Relaxed structures: Ta3AlC2

In Ta3AlC2, every Al atom was replaced by V, Cr, Ru or Hf. Each began in the structure of Ta3AlC2, and the atoms and the lattice relaxed within its symmetry.

Ta3AlC2 (P63/mmc), relaxed in PBEsol (Quantum ESPRESSO):
{"group": "P6_3/mmc", "cell": {"a": 3.073, "c": 19.128}, "sites": [["Al", "2b", 0, 0, 0.25], ["C", "4f", "1/3", "2/3", 0.5684], ["Ta", "2a", 0, 0, 0], ["Ta", "4f", "1/3", "2/3", 0.134]]}

Ta3AlC2 (P63/mmc), relaxed in AM05 (VASP):
{"group": "P6_3/mmc", "cell": {"a": 3.068, "c": 19.146}, "sites": [["Al", "2b", 0, 0, 0.25], ["C", "4f", "1/3", "2/3", 0.5683], ["Ta", "2a", 0, 0, 0], ["Ta", "4f", "1/3", "2/3", 0.1338]]}

Ta3VC2 (P63/mmc), spin-polarized, relaxed in AM05 (VASP) (doubtful):
{"group": "P6_3/mmc", "cell": {"a": 3.06, "c": 19.178}, "sites": [["C", "4f", "1/3", "2/3", 0.569], ["Ta", "2a", 0, 0, 0], ["Ta", "4f", "1/3", "2/3", 0.134], ["V", "2b", 0, 0, 0.25]]}

Ta3CrC2 (P63/mmc), relaxed in AM05 (VASP):
{"group": "P6_3/mmc", "cell": {"a": 3.074, "c": 18.244}, "sites": [["C", "4f", "1/3", "2/3", 0.5723], ["Cr", "2b", 0, 0, 0.25], ["Ta", "2a", 0, 0, 0], ["Ta", "4f", "1/3", "2/3", 0.1419]]}

Ta3CrC2 (P63/mmc), relaxed in PBE (CP2K):
{"group": "P6_3/mmc", "cell": {"a": 3.095, "c": 18.398}, "sites": [["C", "4f", "1/3", "2/3", 0.5718], ["Cr", "2b", 0, 0, 0.25], ["Ta", "2a", 0, 0, 0], ["Ta", "4f", "1/3", "2/3", 0.1411]]}

Ta3RuC2 (P63/mmc), relaxed in AM05 (VASP):
{"group": "P6_3/mmc", "cell": {"a": 3.09, "c": 18.402}, "sites": [["C", "4f", "1/3", "2/3", 0.5718], ["Ru", "2b", 0, 0, 0.25], ["Ta", "2a", 0, 0, 0], ["Ta", "4f", "1/3", "2/3", 0.1375]]}

Ta3RuC2 (P63/mmc), relaxed in PBE (CP2K):
{"group": "P6_3/mmc", "cell": {"a": 3.112, "c": 18.531}, "sites": [["C", "4f", "1/3", "2/3", 0.5715], ["Ru", "2b", 0, 0, 0.25], ["Ta", "2a", 0, 0, 0], ["Ta", "4f", "1/3", "2/3", 0.1368]]}

Ta3HfC2 (P63/mmc), relaxed in AM05 (VASP):
{"group": "P6_3/mmc", "cell": {"a": 3.108, "c": 20.116}, "sites": [["C", "4f", "1/3", "2/3", 0.5651], ["Hf", "2b", 0, 0, 0.25], ["Ta", "2a", 0, 0, 0], ["Ta", "4f", "1/3", "2/3", 0.1253]]}

Ta3HfC2 (P63/mmc), relaxed in PBE (CP2K):
{"group": "P6_3/mmc", "cell": {"a": 3.135, "c": 20.255}, "sites": [["C", "4f", "1/3", "2/3", 0.5648], ["Hf", "2b", 0, 0, 0.25], ["Ta", "2a", 0, 0, 0], ["Ta", "4f", "1/3", "2/3", 0.1245]]}

Ta3HfC2 (P63/mmc), held on the lattice of Ta3AlC2, relaxed in PBEsol (Quantum ESPRESSO):
{"group": "P6_3/mmc", "cell": {"a": 3.073, "c": 19.127}, "sites": [["C", "4f", "1/3", "2/3", 0.5661], ["Hf", "2b", 0, 0, 0.25], ["Ta", "2a", 0, 0, 0], ["Ta", "4f", "1/3", "2/3", 0.128]]}

Ta3HfC2 (P63/mmc), held on the lattice of Ta3AlC2, relaxed in AM05 (VASP):
{"group": "P6_3/mmc", "cell": {"a": 3.069, "c": 19.145}, "sites": [["C", "4f", "1/3", "2/3", 0.5661], ["Hf", "2b", 0, 0, 0.25], ["Ta", "2a", 0, 0, 0], ["Ta", "4f", "1/3", "2/3", 0.128]]}

Ta3HfC2 (P63/mmc), held on the lattice of Ta3AlC2, relaxed in PBE (CP2K):
{"group": "P6_3/mmc", "cell": {"a": 3.089, "c": 19.228}, "sites": [["C", "4f", "1/3", "2/3", 0.5658], ["Hf", "2b", 0, 0, 0.25], ["Ta", "2a", 0, 0, 0], ["Ta", "4f", "1/3", "2/3", 0.1272]]}
